Relaxed structures: Ba3Ge2Te6

One point defect at a time was put into Ba3Ge2Te6: Te vacancy (6-fold site); Ba interstitial; N interstitial. The perfect cell has 33 atoms. Its lattice was held, and the atoms relaxed.

Ba3Ge2Te6 (I4/mmm), relaxed in PBEsol:
{"group": "I4/mmm", "cell": {"a": 5.392, "c": 27.422}, "sites": [["Ba", "2a", 0, 0, 0], ["Ba", "4e", 0, 0, 0.1719], ["Ge", "4e", 0, 0, 0.3926], ["Te", "4e", 0, 0, 0.2977], ["Te", "8g", 0, 0.5, 0.0835]]}

Ba3Ge2Te6 (I4/mmm), relaxed in r2SCAN:
{"group": "I4/mmm", "cell": {"a": 5.477, "c": 27.829}, "sites": [["Ba", "2a", 0, 0, 0], ["Ba", "4e", 0, 0, 0.1718], ["Ge", "4e", 0, 0, 0.3926], ["Te", "4e", 0, 0, 0.2988], ["Te", "8g", 0, 0.5, 0.0838]]}

A neutral Te vacancy (6-fold site) in Ba3Ge2Te6 (I4/mmm), 33-atom cell, relaxed in PBEsol:
32
Lattice="5.3925 5.3925 0 10.785 -5.3925 0 -2.6962 -2.6962 -13.7111" pbc="T T T"
Te 0 -2.696 -11.455
Te 8.141 -5.227 -11.404
Te 11.124 -2.749 -11.403
Te 5.054 -2.644 -11.403
Te 8.036 -0.165 -11.404
Ge 5.392 -5.392 -10.782
Ge 10.756 -5.367 -10.824
Ge 5.421 -0.025 -10.824
Ba 8.089 -2.696 -9.012
Ba 2.576 -2.952 -8.88
Ba 13.602 -2.44 -8.88
Te 0.233 -0.086 -8.214
Te 5.16 0.086 -8.214
Te 10.785 0 -8.149
Te 8.089 -2.696 -5.594
Te 2.481 -2.745 -5.493
Te 2.911 2.745 -5.493
Ba -0.033 -0.058 -4.7
Ba 10.785 0 -4.707
Ba 5.425 0.058 -4.7
Ge 8.089 -2.696 -2.981
Ge 2.75 2.725 -2.877
Ge 8.035 2.667 -2.877
Te 5.373 -2.756 -2.385
Te 10.804 -2.637 -2.385
Te 2.696 0 -2.378
Te 8.064 -0.033 -2.263
Te 13.506 0.033 -2.263
Te 5.392 2.696 -2.037
Ba 10.877 -5.159 -0.11
Ba 5.3 -0.233 -0.11
Ba 10.785 0 -0.045

A neutral Te vacancy (6-fold site) in Ba3Ge2Te6 (I4/mmm), 33-atom cell, relaxed in r2SCAN:
32
Lattice="5.4766 5.4766 0 10.9531 -5.4766 0 -2.7383 -2.7383 -13.9147" pbc="T T T"
Te 8.26 -5.291 -11.569
Te 11.338 -2.832 -11.569
Te 0 -2.738 -11.608
Te 5.092 -2.645 -11.569
Te 8.17 -0.185 -11.569
Ge 10.873 -5.446 -10.987
Ge 5.557 -0.031 -10.987
Ge 5.477 -5.477 -10.94
Ba 8.215 -2.738 -9.117
Ba 2.624 -2.969 -8.998
Ba 13.806 -2.507 -8.998
Te 0.197 -0.051 -8.369
Te 5.28 0.051 -8.369
Te 10.953 0 -8.302
Te 8.215 -2.738 -5.64
Te 2.534 -2.8 -5.541
Te 2.943 2.8 -5.541
Ba -0.03 -0.052 -4.765
Ba 10.953 0 -4.773
Ba 5.506 0.052 -4.765
Ge 8.215 -2.738 -3.016
Ge 8.159 2.706 -2.914
Ge 2.795 2.771 -2.914
Te 5.454 -2.797 -2.431
Te 10.975 -2.68 -2.431
Te 2.738 0 -2.43
Te 8.184 -0.036 -2.307
Te 13.722 0.036 -2.307
Te 5.477 2.738 -2.067
Ba 11.055 -5.241 -0.129
Ba 5.375 -0.236 -0.129
Ba 10.953 0 -0.076

A neutral Ba interstitial in Ba3Ge2Te6 (I4/mmm), 33-atom cell, relaxed in PBEsol:
{"group": "Fmm2", "cell": {"a": 7.626, "b": 27.422, "c": 22.878}, "sites": [["Ba", "4a", 0, 0, 0.3217], ["Ba", "4a", 0, 0, 0.4991], ["Ba", "4a", 0, 0, 0.6764], ["Ba", "4a", 0, 0, 0.9991], ["Ba", "8c", 0, 0.1683, 0.999], ["Ba", "8c", 0, 0.172, 0.3341], ["Ba", "8c", 0, 0.172, 0.6641], ["Ge", "8c", 0, 0.1055, 0.8325], ["Ge", "8c", 0, 0.1055, 0.1656], ["Ge", "8c", 0, 0.1131, 0.499], ["Te", "8c", 0, 0.201, 0.8404], ["Te", "8c", 0, 0.2011, 0.1574], ["Te", "8c", 0, 0.2058, 0.4986], ["Te", "16e", 0.2464, 0.0819, 0.5829], ["Te", "16e", 0.2465, 0.0818, 0.4152], ["Te", "16e", 0.2499, 0.0865, 0.249]]}

A neutral Ba interstitial in Ba3Ge2Te6 (I4/mmm), 33-atom cell, relaxed in r2SCAN:
{"group": "Fmm2", "cell": {"a": 7.745, "b": 27.829, "c": 23.235}, "sites": [["Ba", "4a", 0, 0, 0.3216], ["Ba", "4a", 0, 0, 0.499], ["Ba", "4a", 0, 0, 0.6764], ["Ba", "4a", 0, 0, 0.999], ["Ba", "8c", 0, 0.1686, 0.999], ["Ba", "8c", 0, 0.172, 0.3326], ["Ba", "8c", 0, 0.172, 0.6655], ["Ge", "8c", 0, 0.1049, 0.8321], ["Ge", "8c", 0, 0.1049, 0.1659], ["Ge", "8c", 0, 0.113, 0.499], ["Te", "8c", 0, 0.1995, 0.8377], ["Te", "8c", 0, 0.1995, 0.1603], ["Te", "8c", 0, 0.2045, 0.499], ["Te", "16e", 0.2472, 0.0827, 0.5827], ["Te", "16e", 0.2472, 0.0827, 0.4154], ["Te", "16e", 0.25, 0.086, 0.249]]}

A neutral N interstitial in Ba3Ge2Te6 (I4/mmm), 33-atom cell, relaxed in PBEsol:
34
Lattice="5.3925 5.3925 0 10.785 -5.3925 0 -2.6962 -2.6962 -13.7111" pbc="T T T"
Ba 2.677 -2.875 -13.603
Te 10.788 -2.776 -11.482
Te 2.756 -0.079 -11.487
Te 8.139 -5.408 -11.364
Te 0.03 -2.784 -11.354
Te 5.418 -2.791 -11.361
Te 8.1 -0.137 -11.329
Ge 5.432 -5.49 -10.735
Ge 0.089 -0.084 -10.731
Ge 5.406 -0.085 -10.676
Ba 2.691 2.545 -9.157
Ba 8.222 -2.799 -8.933
Ba 2.776 -2.701 -8.945
Te 5.456 -0.271 -8.078
Te 10.823 -0.264 -8.134
Te 0.285 0.079 -8.14
Te 12.996 -1.907 -5.991
Te 7.514 -2.302 -5.601
Te 2.51 -2.707 -5.448
Ba -0.227 -0.526 -4.725
Ba 10.618 0.317 -4.714
N 3.612 2.687 -4.669
Ba 5.172 0.351 -4.613
Ge 8.157 -2.643 -3.108
Ge 2.957 2.718 -2.958
Ge 8.142 2.7 -2.816
Te 10.927 -2.687 -2.597
Te 13.437 0.076 -2.343
Te 5.444 -2.701 -2.194
Te 2.601 -0.042 -2.228
Te 8.074 -0.029 -2.208
Te 5.427 2.609 -1.877
Ba 10.765 -5.286 -0.01
Ba 10.783 -0.079 -0.011
